Tetragonal Mg2ScCu from first principles

The starting structure is a calculated one from the Alexandria database (agm003177771).

The geometry is from r2SCAN (our DFT code, 500 eV cutoff) under symmetry constraints. Values from PBEsol (our DFT code) follow a separate relaxation.

Computing times, on virtual CPUs of a shared Intel Xeon server
Method | k-points | One run
r2SCAN (our DFT code) | 12×12×5 | 66 s on 1 CPU
PBEsol (our DFT code) | 12×12×5 | 27 s on 1 CPU
SCAN+rVV10 (VASP) | 12×12×5 | not given
r2SCAN+SOC (our DFT code) | 12×12×5 | 1.8 min on 1 CPU
HSE06 (our DFT code) | 10×10×4 | 2.5 min on 2 CPUs
One run is the wall time to compute the 4-atom cell from scratch, at fixed geometry with those k-points, plus any analysis of its bands, orbitals and charges, which differs between methods.

The plasma energy is the unscreened one, from the bands' slopes on the Fermi surface, which was sampled on a fine grid of its own, and not on the k-mesh. It is not the plasmon's energy, which is shifted by transitions between bands. Among metals that have been measured, Drude fits to optical data mostly come within 10% of such values for simple and noble metals. They are up to about 40% lower for transition metals and their compounds, and lower still for strongly correlated ones. The mean over directions is a root mean square. The resistivity is only the part that phonons cause in a perfect, ordered crystal, by the Boltzmann equation with harmonic phonons and no thermal expansion. In tests, half of 74 compounds measured 1.1 to 2 times r2SCAN's value, or 1.2 to 2.1 times PBEsol's, in part from their defects. A quarter measured more, carbides often several times as much, and a few about a third less than was computed. The mean over directions is the inverse of the mean conductivity, and is near a polycrystal's value.

Property | Method and value
Formation energy (eV/atom) | r2SCAN gives −0.119, PBEsol gives −0.108
Volume per atom (Å³) | r2SCAN gives 19.58, PBEsol gives 19.29
Resistivity from phonons at 300 K (mean over directions), in μΩ cm | r2SCAN gives 11.0, PBEsol gives 12.0
Drude plasma energy (mean over directions), in eV | r2SCAN gives 5.58, PBEsol gives 5.33

It has no band gap in r2SCAN. It has none in HSE06 either.

At 0 K, r2SCAN finds no imaginary vibration in a supercell of 128 atoms.

{"space_group": "P4mm (No. 99)", "abc_angstrom": [3.164, 3.164, 7.824], "angles": [90, 90, 90], "sites": [["Mg", "1a", 0, 0, 0.4078], ["Mg", "1b", 0.5, 0.5, 0.6967], ["Sc", "1a", 0, 0, 0.0014], ["Cu", "1b", 0.5, 0.5, 0.2073]]}